Sb4O4SSe (P4/mmm)

This crystal was built from Bi4O4SSe (P4/mmm; itself made from Bi2O2Se by substitution) by replacing Bi by Sb.

VASP relaxed the cell in r2SCAN, with PBE PAW potentials (O, S, Se, Sb), a 520 eV cutoff, Gaussian smearing of 0.1 eV. That geometry also served for LDA (GPAW). A copy was also relaxed with PBEsol (VASP) and the machine-learned potential SevenNet-l3i5.

Computing times, on virtual CPUs of a shared Intel Xeon server
Method | k-points | One run
r2SCAN (VASP) | 10×10×3 | not given
r2SCAN (GPAW) | 10×10×3 | 6 min on 8 CPUs
PBEsol (VASP) | 10×10×3 | not given
LDA (GPAW) | 10×10×3 | 3.7 min on 4 CPUs
r2SCAN+rVV10 (VASP) | 10×10×3 | not given
SevenNet-l3i5 | n/a | under 1 s on 1 CPU
One run is the wall time to compute the 10-atom cell from scratch, at fixed geometry with those k-points, plus any analysis of its bands, orbitals and charges, which differs between methods.

A machine-learned potential finds that this structure, once disturbed, distorts and gains at least 59 meV per atom. The formation energy's elemental references include the S8 molecule.

The crystal is tetragonal (P4/mmm). Its primitive cell in POSCAR format:
Sb4O4SSe
1.0
3.75 0 0
0 3.75 0
0 0 11.6722
O S Se Sb
4 1 1 4
Direct
0.5 0 0.2543
0 0.5 0.2543
0 0.5 0.7457
0.5 0 0.7457
0.5 0.5 0.5
0 0 0
0 0 0.3592
0 0 0.6408
0.5 0.5 0.8507
0.5 0.5 0.1493

Property | Method and value
Band gap (eV) | r2SCAN gives 0.25, PBEsol gives 0.00, LDA gives 0.05
Formation energy (eV/atom) | r2SCAN gives −0.931, PBEsol gives −0.975, SevenNet-l3i5 gives −0.892
Volume per atom (Å³) | r2SCAN gives 16.41, PBEsol gives 16.09, SevenNet-l3i5 gives 16.57
Highest TO phonon at Γ (cm⁻¹) | PBEsol gives 510, SevenNet-l3i5 gives 398

At 0 K, PBEsol finds it unstable, with imaginary vibration at the zone centre (down to 84i cm⁻¹).